Relaxed structures: Sc2Zr3Ni2

Films of Sc2Zr3Ni2 were cut with (001) or (110) faces. Each has the bulk's composition, and bare surfaces. Indices refer to the conventional cell of the ordered crystal (C2/m). The in-plane lattice was held at the bulk's, and all atoms relaxed.

Sc2Zr3Ni2 (C2/m), relaxed in PBEsol:
{"group": "C2/m", "cell": {"a": 10.839, "b": 3.272, "c": 8.112, "beta": 112.02}, "sites": [["Ni", "4i", 0.159, 0.5, 0.2176], ["Sc", "4i", 0.1558, 0.5, 0.8062], ["Zr", "2a", 0, 0, 0], ["Zr", "4i", 0.1157, 0, 0.4411]]}

The (001) surface of Sc2Zr3Ni2 (C2/m), 15.0 Å film, relaxed in r2SCAN:
14
Lattice="5.7854 0.0237 0 -0.9533 3.1579 0 0 0 27.155" pbc="T T F"
Zr 1.719 2.242 6.816
Sc 4.504 1.36 8.192
Ni 1.267 0.382 8.335
Zr 2.046 2.34 9.911
Sc 0.165 0.05 11.185
Ni 3.476 1.049 11.581
Zr 1.748 2.251 13.168
Zr 4.771 1.44 13.987
Ni 3.043 2.641 15.574
Sc 1.522 0.459 15.97
Zr 4.473 1.35 17.244
Ni 0.421 0.127 18.82
Sc 2.015 2.331 18.963
Zr 4.8 1.449 20.339

The (001) surface of Sc2Zr3Ni2 (C2/m), 15.0 Å film, relaxed in PBEsol:
14
Lattice="5.6612 -0.0001 0 -0.9457 3.1327 0 0 0 27.155" pbc="T T F"
Zr 1.779 2.246 6.752
Ni 1.259 0.38 8.221
Sc 4.408 1.331 8.285
Zr 1.883 2.278 9.85
Sc 0.116 0.035 11.252
Ni 3.334 1.006 11.495
Zr 1.71 2.225 13.158
Zr 4.654 1.405 13.997
Ni 3.031 2.624 15.66
Sc 1.533 0.463 15.903
Zr 4.481 1.353 17.305
Ni 0.39 0.118 18.934
Sc 1.956 2.3 18.87
Zr 4.586 1.384 20.403

The (110) surface of Sc2Zr3Ni2 (C2/m), 9.3 Å film, relaxed in r2SCAN:
21
Lattice="5.7854 0.0031 0 -2.8081 7.6129 0 0 0 21.3649" pbc="T T F"
Ni 5.046 1.471 6.638
Sc 1.149 5.997 6.578
Zr 3.93 3.943 7.288
Zr -1.917 7.306 7.562
Zr 0.972 2.947 8
Ni -0.39 5.538 8.517
Sc 3.718 0.967 8.647
Sc 2.167 5.544 9.531
Ni 0.432 1.009 9.603
Zr -0.954 3.591 10.327
Zr -0.876 6.883 10.682
Zr 2.01 2.562 11.038
Sc 4.675 0.613 11.834
Ni 0.625 5.144 11.762
Sc 3.124 5.189 12.718
Ni 1.446 0.616 12.848
Zr 0.085 3.207 13.364
Zr 0.166 6.46 13.803
Zr 2.912 2.213 14.076
Ni 1.796 4.685 14.727
Sc 5.693 0.16 14.787

The (110) surface of Sc2Zr3Ni2 (C2/m), 9.3 Å film, relaxed in PBEsol:
21
Lattice="5.6612 0.0007 0 -2.751 7.5713 0 0 0 21.3649" pbc="T T F"
Sc 1.128 5.924 6.605
Ni 4.922 1.458 6.667
Zr 3.82 3.905 7.334
Zr -1.885 7.251 7.573
Zr 0.958 2.937 8.03
Ni -0.379 5.506 8.555
Sc 3.606 0.941 8.656
Sc 2.122 5.52 9.549
Ni 0.403 0.995 9.597
Zr -0.937 3.553 10.335
Zr -0.86 6.845 10.682
Zr 1.968 2.565 11.03
Sc 4.57 0.599 11.816
Ni 0.628 5.123 11.768
Sc 3.087 5.178 12.709
Ni 1.411 0.612 12.81
Zr 0.074 3.181 13.335
Zr 0.166 6.438 13.792
Zr 2.873 2.214 14.031
Ni 1.771 4.661 14.698
Sc 5.564 0.195 14.76
